Trigonal UAs2O6 from first principles

This crystal was derived from UBi2O6 (P-3m1) by replacing Bi by As.

We optimised the atoms and lattice with plane-wave r2SCAN in our DFT code, keeping the symmetry. We then ran the hybrid HSE06 (VASP) on the result. For comparison we relaxed it with PBEsol (our DFT code).

Computing times, on virtual CPUs of a shared AMD EPYC server
Method | k-points | One run
r2SCAN (our DFT code) | 8×8×3 | 26 s on 1 CPU
PBEsol (our DFT code) | 8×8×3 | 11 s on 1 CPU
r2SCAN (our DFT code, second run) | 8×8×3 | 15 s on 1 CPU
MS0 (VASP) | 8×8×3 | not given
DD-RSH-CAM (VASP) | 5×5×2 | not given
HSE06 (VASP) | 4×4×2 | not given
One run is the wall time to compute the 9-atom cell from scratch, at fixed geometry with those k-points, plus any analysis of its bands, orbitals and charges, which differs between methods. One run of DD-RSH-CAM (VASP) leaves out the run for its permittivity. Semilocal runs correct the energies, forces and stresses of HSE06 (VASP) for a coarse k-mesh, and a single run's time leaves them out.

A machine-learned potential finds that this structure, once disturbed, distorts and gains at least 222 meV per atom. Spin-orbit coupling is left out of the properties listed below, though it is strong in a 5f shell. Spin-orbit coupling splits 5f bands by about 1 eV, so the gaps, masses and densities of states of a method without it are rough. The HSE06 k-mesh is coarse, which can put its gap about 0.05 eV off.

The crystal is trigonal (P-3m1). Its primitive cell in extended XYZ format, in Å:
9
Lattice="3.7995 0 0 -1.8998 3.2905 0 0 0 8.5388" pbc="T T T"
O 1.9 1.097 4.892
O 0 2.194 3.647
O 1.9 1.097 8.048
O 0 2.194 0.49
O 0 0 2.048
O 0 0 6.491
As 1.9 1.097 3.052
As 0 2.194 5.486
U 0 0 0

U has 8 O at 2.05 to 2.25 Å; As has 7 O at 1.84 to 2.41 Å.

At 0 K, r2SCAN finds it unstable, with imaginary vibration at the zone centre (down to 221i cm⁻¹).

Property | Method and value
Band gap (eV) | r2SCAN gives 1.68, HSE06 gives 2.73, PBEsol gives 1.40
Formation energy (eV/atom) | r2SCAN gives −1.767, PBEsol gives −1.763
Volume per atom (Å³) | r2SCAN gives 11.86, PBEsol gives 11.71
Harmonic-mean hole mass (m_e) | HSE06 gives 1.72
Long-wavelength refractive index | r2SCAN gives 2.90, PBEsol gives 3.06
Highest TO phonon at Γ (cm⁻¹) | r2SCAN gives 685, PBEsol gives 648

In r2SCAN the gap is direct; the valence edge is mainly O p; the conduction edge is mainly U f.